Relaxed structures: SrScIn

In SrScIn, a fraction x of the In atoms was replaced by Ga. Every composition used one cell of 12 atoms with 4 of these sites, and the atoms and the lattice relaxed.

SrScIn (P4/nmm), relaxed in LDA (VASP):
{"group": "P4/nmm", "origin": 2, "cell": {"a": 4.843, "c": 7.6}, "sites": [["In", "2c", 0.25, 0.25, 0.2134], ["Sc", "2a", 0.25, 0.75, 0], ["Sr", "2c", 0.25, 0.25, 0.6503]]}

SrScIn (P4/nmm), relaxed in optPBE-vdW (VASP):
{"group": "P4/nmm", "origin": 2, "cell": {"a": 4.971, "c": 7.84}, "sites": [["In", "2c", 0.25, 0.25, 0.2136], ["Sc", "2a", 0.25, 0.75, 0], ["Sr", "2c", 0.25, 0.25, 0.6517]]}

SrScIn (P4/nmm), relaxed in HSE06 (our DFT code):
{"group": "P4/nmm", "origin": 2, "cell": {"a": 5.031, "c": 7.714}, "sites": [["In", "2c", 0.25, 0.25, 0.2054], ["Sc", "2a", 0.25, 0.75, 0], ["Sr", "2c", 0.25, 0.25, 0.651]]}

SrScIn (P4/nmm), relaxed in HSEsol (our DFT code):
{"group": "P4/nmm", "origin": 2, "cell": {"a": 4.982, "c": 7.609}, "sites": [["In", "2c", 0.25, 0.25, 0.2056], ["Sc", "2a", 0.25, 0.75, 0], ["Sr", "2c", 0.25, 0.25, 0.6502]]}

SrScIn (P4/nmm), relaxed in rev-vdW-DF2 (CP2K):
{"group": "P4/nmm", "origin": 2, "cell": {"a": 4.963, "c": 7.786}, "sites": [["In", "2c", 0.25, 0.25, 0.2117], ["Sc", "2a", 0.25, 0.75, 0], ["Sr", "2c", 0.25, 0.25, 0.6511]]}

Sr4Sc4In3Ga (I4mm), relaxed in HSE06 (our DFT code):
{"group": "I4mm", "cell": {"a": 7.064, "c": 15.255}, "sites": [["Ga", "2a", 0, 0, 0.1554], ["In", "2a", 0, 0, 0.6467], ["In", "4b", 0, 0.5, 0.3529], ["Sc", "8c", 0.2456, 0.2456, 0.2478], ["Sr", "2a", 0, 0, 0.4246], ["Sr", "2a", 0, 0, 0.9268], ["Sr", "4b", 0, 0.5, 0.0747]]}

Sr2Sc2InGa (Imma), relaxed in PBEsol (our DFT code):
{"group": "Imma", "cell": {"a": 6.875, "b": 6.902, "c": 14.902}, "sites": [["Ga", "4e", 0, 0.25, 0.1525], ["In", "4e", 0, 0.25, 0.6447], ["Sc", "8g", 0.25, 0.0088, 0.25], ["Sr", "4e", 0, 0.25, 0.4251], ["Sr", "4e", 0, 0.25, 0.9287]]}

Sr2Sc2InGa (Imma), relaxed in LDA (VASP):
{"group": "Imma", "cell": {"a": 6.77, "b": 6.797, "c": 14.699}, "sites": [["Ga", "4e", 0, 0.25, 0.1513], ["In", "4e", 0, 0.25, 0.6441], ["Sc", "8g", 0.25, 0.0091, 0.25], ["Sr", "4e", 0, 0.25, 0.4255], ["Sr", "4e", 0, 0.25, 0.9293]]}

Sr2Sc2InGa (Imma), relaxed in optPBE-vdW (VASP):
{"group": "Imma", "cell": {"a": 6.95, "b": 6.977, "c": 15.153}, "sites": [["Ga", "4e", 0, 0.25, 0.6517], ["In", "4e", 0, 0.25, 0.1439], ["Sc", "8g", 0.25, 0.009, 0.75], ["Sr", "4e", 0, 0.25, 0.4283], ["Sr", "4e", 0, 0.25, 0.9249]]}

Sr2Sc2InGa (Imma), relaxed in HSE06 (our DFT code):
{"group": "Imma", "cell": {"a": 7.004, "b": 7.028, "c": 15.044}, "sites": [["Ga", "4e", 0, 0.25, 0.6549], ["In", "4e", 0, 0.25, 0.1466], ["Sc", "8g", 0.25, 0.0084, 0.75], ["Sr", "4e", 0, 0.25, 0.4282], ["Sr", "4e", 0, 0.25, 0.9253]]}

Sr2Sc2InGa (Imma), relaxed in HSEsol (our DFT code):
{"group": "Imma", "cell": {"a": 6.937, "b": 6.96, "c": 14.834}, "sites": [["Ga", "4e", 0, 0.25, 0.1547], ["In", "4e", 0, 0.25, 0.6466], ["Sc", "8g", 0.25, 0.0082, 0.25], ["Sr", "4e", 0, 0.25, 0.4256], ["Sr", "4e", 0, 0.25, 0.9288]]}

Sr2Sc2InGa (Imma), relaxed in rev-vdW-DF2 (CP2K):
{"group": "Imma", "cell": {"a": 6.938, "b": 6.964, "c": 15.059}, "sites": [["Ga", "4e", 0, 0.25, 0.1525], ["In", "4e", 0, 0.25, 0.6449], ["Sc", "8g", 0.25, 0.0092, 0.25], ["Sr", "4e", 0, 0.25, 0.4251], ["Sr", "4e", 0, 0.25, 0.9284]]}

Sr4Sc4InGa3 (I4mm), relaxed in PBEsol (our DFT code):
{"group": "I4mm", "cell": {"a": 6.837, "c": 14.672}, "sites": [["Ga", "2a", 0, 0, 0.348], ["Ga", "4b", 0, 0.5, 0.1518], ["In", "2a", 0, 0, 0.8555], ["Sc", "8c", 0.2459, 0.2459, 0.2476], ["Sr", "2a", 0, 0, 0.0743], ["Sr", "2a", 0, 0, 0.5703], ["Sr", "4b", 0, 0.5, 0.429]]}

Sr4Sc4InGa3 (I4mm), relaxed in HSE06 (our DFT code):
{"group": "I4mm", "cell": {"a": 6.961, "c": 14.825}, "sites": [["Ga", "2a", 0, 0, 0.3456], ["Ga", "4b", 0, 0.5, 0.1537], ["In", "2a", 0, 0, 0.8537], ["Sc", "8c", 0.2461, 0.2461, 0.2479], ["Sr", "2a", 0, 0, 0.0741], ["Sr", "2a", 0, 0, 0.5705], ["Sr", "4b", 0, 0.5, 0.4287]]}

SrScGa (P4/nmm), relaxed in r2SCAN (our DFT code):
{"group": "P4/nmm", "origin": 2, "cell": {"a": 4.88, "c": 7.225}, "sites": [["Ga", "2c", 0.25, 0.25, 0.1929], ["Sc", "2a", 0.25, 0.75, 0], ["Sr", "2c", 0.25, 0.25, 0.6395]]}

SrScGa (P4/nmm), relaxed in optPBE-vdW (VASP):
{"group": "P4/nmm", "origin": 2, "cell": {"a": 4.856, "c": 7.312}, "sites": [["Ga", "2c", 0.25, 0.25, 0.1978], ["Sc", "2a", 0.25, 0.75, 0], ["Sr", "2c", 0.25, 0.25, 0.6406]]}

SrScGa (P4/nmm), relaxed in HSE06 (our DFT code):
{"group": "P4/nmm", "origin": 2, "cell": {"a": 4.885, "c": 7.289}, "sites": [["Ga", "2c", 0.25, 0.25, 0.1934], ["Sc", "2a", 0.25, 0.75, 0], ["Sr", "2c", 0.25, 0.25, 0.6405]]}

SrScGa (P4/nmm), relaxed in HSEsol (our DFT code):
{"group": "P4/nmm", "origin": 2, "cell": {"a": 4.838, "c": 7.193}, "sites": [["Ga", "2c", 0.25, 0.25, 0.1937], ["Sc", "2a", 0.25, 0.75, 0], ["Sr", "2c", 0.25, 0.25, 0.6396]]}

SrScGa (P4/nmm), relaxed in rev-vdW-DF2 (CP2K):
{"group": "P4/nmm", "origin": 2, "cell": {"a": 4.848, "c": 7.272}, "sites": [["Ga", "2c", 0.25, 0.25, 0.196], ["Sc", "2a", 0.25, 0.75, 0], ["Sr", "2c", 0.25, 0.25, 0.6405]]}
